Relaxed structures: AlB3N3As

In AlB3N3As, every Al atom was replaced by Ga or In. Each began in the structure of AlB3N3As, and the atoms and the lattice relaxed within its symmetry.

AlB3N3As (R3m), relaxed in PBEsol (our DFT code):
{"group": "R3m", "cell": {"a": 2.884, "c": 29.435}, "sites": [["Al", "3a", 0, 0, 0.2636], ["As", "3a", 0, 0, 0.1807], ["B", "3a", 0, 0, 0.0071], ["B", "3a", 0, 0, 0.4795], ["B", "3a", 0, 0, 0.7434], ["N", "3a", 0, 0, 0.4279], ["N", "3a", 0, 0, 0.6919], ["N", "3a", 0, 0, 0.9557]]}

AlB3N3As (R3m), relaxed in BEEF-vdW (VASP):
{"group": "R3m", "cell": {"a": 2.914, "c": 29.591}, "sites": [["Al", "3a", 0, 0, 0.2638], ["As", "3a", 0, 0, 0.1808], ["B", "3a", 0, 0, 0.0068], ["B", "3a", 0, 0, 0.4797], ["B", "3a", 0, 0, 0.7433], ["N", "3a", 0, 0, 0.4281], ["N", "3a", 0, 0, 0.6919], ["N", "3a", 0, 0, 0.9556]]}

AlB3N3As (R3m), relaxed in r2SCAN+rVV10 (our DFT code):
{"group": "R3m", "cell": {"a": 2.894, "c": 29.352}, "sites": [["Al", "3a", 0, 0, 0.7363], ["As", "3a", 0, 0, 0.8192], ["B", "3a", 0, 0, 0.2566], ["B", "3a", 0, 0, 0.52], ["B", "3a", 0, 0, 0.9932], ["N", "3a", 0, 0, 0.0447], ["N", "3a", 0, 0, 0.3081], ["N", "3a", 0, 0, 0.5719]]}

AlB3N3As (R3m), relaxed in HSE06 (our DFT code):
{"group": "R3m", "cell": {"a": 2.901, "c": 29.16}, "sites": [["Al", "3a", 0, 0, 0.7363], ["As", "3a", 0, 0, 0.8201], ["B", "3a", 0, 0, 0.2562], ["B", "3a", 0, 0, 0.5194], ["B", "3a", 0, 0, 0.993], ["N", "3a", 0, 0, 0.0449], ["N", "3a", 0, 0, 0.3083], ["N", "3a", 0, 0, 0.5718]]}

AlB3N3As (R3m), relaxed in HISS+SOC (our DFT code):
{"group": "R3m", "cell": {"a": 2.888, "c": 29.037}, "sites": [["Al", "3a", 0, 0, 0.7362], ["As", "3a", 0, 0, 0.8201], ["B", "3a", 0, 0, 0.2562], ["B", "3a", 0, 0, 0.5193], ["B", "3a", 0, 0, 0.993], ["N", "3a", 0, 0, 0.0451], ["N", "3a", 0, 0, 0.3083], ["N", "3a", 0, 0, 0.5718]]}

AlB3N3As (R3m), relaxed in optB88-vdW (SIESTA):
{"group": "R3m", "cell": {"a": 2.941, "c": 29.543}, "sites": [["Al", "3a", 0, 0, 0.7363], ["As", "3a", 0, 0, 0.8196], ["B", "3a", 0, 0, 0.2563], ["B", "3a", 0, 0, 0.5194], ["B", "3a", 0, 0, 0.9932], ["N", "3a", 0, 0, 0.0451], ["N", "3a", 0, 0, 0.3083], ["N", "3a", 0, 0, 0.5718]]}

GaB3N3As (R3m), unstable to distortion according to a learned potential, relaxed in PBEsol (our DFT code):
{"group": "R3m", "cell": {"a": 2.935, "c": 29.165}, "sites": [["As", "3a", 0, 0, 0.1793], ["B", "3a", 0, 0, 0.0074], ["B", "3a", 0, 0, 0.4811], ["B", "3a", 0, 0, 0.744], ["Ga", "3a", 0, 0, 0.2616], ["N", "3a", 0, 0, 0.4285], ["N", "3a", 0, 0, 0.6921], ["N", "3a", 0, 0, 0.956]]}

GaB3N3As (R3m), unstable to distortion according to a learned potential, relaxed in BEEF-vdW (VASP):
{"group": "R3m", "cell": {"a": 2.98, "c": 29.361}, "sites": [["As", "3a", 0, 0, 0.8212], ["B", "3a", 0, 0, 0.2561], ["B", "3a", 0, 0, 0.5186], ["B", "3a", 0, 0, 0.9928], ["Ga", "3a", 0, 0, 0.7383], ["N", "3a", 0, 0, 0.0439], ["N", "3a", 0, 0, 0.3077], ["N", "3a", 0, 0, 0.5712]]}

GaB3N3As (R3m), unstable to distortion according to a learned potential, relaxed in r2SCAN+rVV10 (our DFT code):
{"group": "R3m", "cell": {"a": 2.948, "c": 29.077}, "sites": [["As", "3a", 0, 0, 0.8208], ["B", "3a", 0, 0, 0.256], ["B", "3a", 0, 0, 0.5183], ["B", "3a", 0, 0, 0.993], ["Ga", "3a", 0, 0, 0.7385], ["N", "3a", 0, 0, 0.0443], ["N", "3a", 0, 0, 0.3079], ["N", "3a", 0, 0, 0.5712]]}

GaB3N3As (R3m), unstable to distortion according to a learned potential, relaxed in HSE06 (our DFT code):
{"group": "R3m", "cell": {"a": 2.946, "c": 29.022}, "sites": [["As", "3a", 0, 0, 0.8212], ["B", "3a", 0, 0, 0.2559], ["B", "3a", 0, 0, 0.5183], ["B", "3a", 0, 0, 0.9927], ["Ga", "3a", 0, 0, 0.7383], ["N", "3a", 0, 0, 0.0443], ["N", "3a", 0, 0, 0.308], ["N", "3a", 0, 0, 0.5713]]}

GaB3N3As (R3m), unstable to distortion according to a learned potential, relaxed in HISS+SOC (our DFT code):
{"group": "R3m", "cell": {"a": 2.934, "c": 28.841}, "sites": [["As", "3a", 0, 0, 0.1788], ["B", "3a", 0, 0, 0.0072], ["B", "3a", 0, 0, 0.482], ["B", "3a", 0, 0, 0.7442], ["Ga", "3a", 0, 0, 0.2617], ["N", "3a", 0, 0, 0.4288], ["N", "3a", 0, 0, 0.6919], ["N", "3a", 0, 0, 0.9554]]}

InB3N3As (R3m), unstable to distortion according to a learned potential, relaxed in PBEsol (our DFT code):
{"group": "R3m", "cell": {"a": 3.027, "c": 30.391}, "sites": [["As", "3a", 0, 0, 0.8261], ["B", "3a", 0, 0, 0.2564], ["B", "3a", 0, 0, 0.5216], ["B", "3a", 0, 0, 0.9901], ["In", "3a", 0, 0, 0.7406], ["N", "3a", 0, 0, 0.038], ["N", "3a", 0, 0, 0.3053], ["N", "3a", 0, 0, 0.5718]]}

InB3N3As (R3m), unstable to distortion according to a learned potential, relaxed in BEEF-vdW (VASP):
{"group": "R3m", "cell": {"a": 3.077, "c": 30.665}, "sites": [["As", "3a", 0, 0, 0.8266], ["B", "3a", 0, 0, 0.2568], ["B", "3a", 0, 0, 0.5217], ["B", "3a", 0, 0, 0.9903], ["In", "3a", 0, 0, 0.7401], ["N", "3a", 0, 0, 0.0377], ["N", "3a", 0, 0, 0.3051], ["N", "3a", 0, 0, 0.5716]]}

InB3N3As (R3m), unstable to distortion according to a learned potential, relaxed in r2SCAN+rVV10 (our DFT code):
{"group": "R3m", "cell": {"a": 3.044, "c": 30.266}, "sites": [["As", "3a", 0, 0, 0.8262], ["B", "3a", 0, 0, 0.2565], ["B", "3a", 0, 0, 0.5209], ["B", "3a", 0, 0, 0.9905], ["In", "3a", 0, 0, 0.7406], ["N", "3a", 0, 0, 0.0385], ["N", "3a", 0, 0, 0.3054], ["N", "3a", 0, 0, 0.5715]]}

InB3N3As (R3m), unstable to distortion according to a learned potential, relaxed in HSE06 (our DFT code):
{"group": "R3m", "cell": {"a": 3.043, "c": 30.065}, "sites": [["As", "3a", 0, 0, 0.8261], ["B", "3a", 0, 0, 0.2563], ["B", "3a", 0, 0, 0.5205], ["B", "3a", 0, 0, 0.9905], ["In", "3a", 0, 0, 0.7407], ["N", "3a", 0, 0, 0.0389], ["N", "3a", 0, 0, 0.3056], ["N", "3a", 0, 0, 0.5715]]}

InB3N3As (R3m), unstable to distortion according to a learned potential, relaxed in HISS+SOC (our DFT code):
{"group": "R3m", "cell": {"a": 3.027, "c": 29.897}, "sites": [["As", "3a", 0, 0, 0.174], ["B", "3a", 0, 0, 0.0095], ["B", "3a", 0, 0, 0.4797], ["B", "3a", 0, 0, 0.7438], ["In", "3a", 0, 0, 0.2594], ["N", "3a", 0, 0, 0.4286], ["N", "3a", 0, 0, 0.6943], ["N", "3a", 0, 0, 0.9608]]}

InB3N3As (R3m), unstable to distortion according to a learned potential, relaxed in optB88-vdW (SIESTA):
{"group": "R3m", "cell": {"a": 3.086, "c": 30.713}, "sites": [["As", "3a", 0, 0, 0.8263], ["B", "3a", 0, 0, 0.2565], ["B", "3a", 0, 0, 0.5214], ["B", "3a", 0, 0, 0.9902], ["In", "3a", 0, 0, 0.7404], ["N", "3a", 0, 0, 0.0382], ["N", "3a", 0, 0, 0.3054], ["N", "3a", 0, 0, 0.5716]]}

GaB3N3As (R3m), held on the lattice of AlB3N3As, relaxed in r2SCAN (our DFT code):
{"group": "R3m", "cell": {"a": 2.9, "c": 29.352}, "sites": [["As", "3a", 0, 0, 0.1793], ["B", "3a", 0, 0, 0.0072], ["B", "3a", 0, 0, 0.4811], ["B", "3a", 0, 0, 0.7439], ["Ga", "3a", 0, 0, 0.2613], ["N", "3a", 0, 0, 0.4287], ["N", "3a", 0, 0, 0.6922], ["N", "3a", 0, 0, 0.9562]]}

GaB3N3As (R3m), held on the lattice of AlB3N3As, relaxed in PBEsol (our DFT code):
{"group": "R3m", "cell": {"a": 2.884, "c": 29.435}, "sites": [["As", "3a", 0, 0, 0.1799], ["B", "3a", 0, 0, 0.0076], ["B", "3a", 0, 0, 0.4801], ["B", "3a", 0, 0, 0.7438], ["Ga", "3a", 0, 0, 0.2614], ["N", "3a", 0, 0, 0.4283], ["N", "3a", 0, 0, 0.6922], ["N", "3a", 0, 0, 0.9567]]}

GaB3N3As (R3m), held on the lattice of AlB3N3As, relaxed in BEEF-vdW (VASP):
{"group": "R3m", "cell": {"a": 2.914, "c": 29.589}, "sites": [["As", "3a", 0, 0, 0.8208], ["B", "3a", 0, 0, 0.2562], ["B", "3a", 0, 0, 0.5195], ["B", "3a", 0, 0, 0.9925], ["Ga", "3a", 0, 0, 0.7386], ["N", "3a", 0, 0, 0.0433], ["N", "3a", 0, 0, 0.3076], ["N", "3a", 0, 0, 0.5715]]}

GaB3N3As (R3m), held on the lattice of AlB3N3As, relaxed in r2SCAN+rVV10 (our DFT code):
{"group": "R3m", "cell": {"a": 2.894, "c": 29.346}, "sites": [["As", "3a", 0, 0, 0.1794], ["B", "3a", 0, 0, 0.0073], ["B", "3a", 0, 0, 0.481], ["B", "3a", 0, 0, 0.7439], ["Ga", "3a", 0, 0, 0.2613], ["N", "3a", 0, 0, 0.4286], ["N", "3a", 0, 0, 0.6922], ["N", "3a", 0, 0, 0.9562]]}

GaB3N3As (R3m), held on the lattice of AlB3N3As, relaxed in HSE06 (our DFT code):
{"group": "R3m", "cell": {"a": 2.901, "c": 29.159}, "sites": [["As", "3a", 0, 0, 0.821], ["B", "3a", 0, 0, 0.2559], ["B", "3a", 0, 0, 0.5189], ["B", "3a", 0, 0, 0.9925], ["Ga", "3a", 0, 0, 0.7385], ["N", "3a", 0, 0, 0.0439], ["N", "3a", 0, 0, 0.3079], ["N", "3a", 0, 0, 0.5715]]}

GaB3N3As (R3m), held on the lattice of AlB3N3As, relaxed in HISS+SOC (our DFT code):
{"group": "R3m", "cell": {"a": 2.889, "c": 29.036}, "sites": [["As", "3a", 0, 0, 0.821], ["B", "3a", 0, 0, 0.2558], ["B", "3a", 0, 0, 0.5185], ["B", "3a", 0, 0, 0.9926], ["Ga", "3a", 0, 0, 0.7385], ["N", "3a", 0, 0, 0.0442], ["N", "3a", 0, 0, 0.308], ["N", "3a", 0, 0, 0.5713]]}
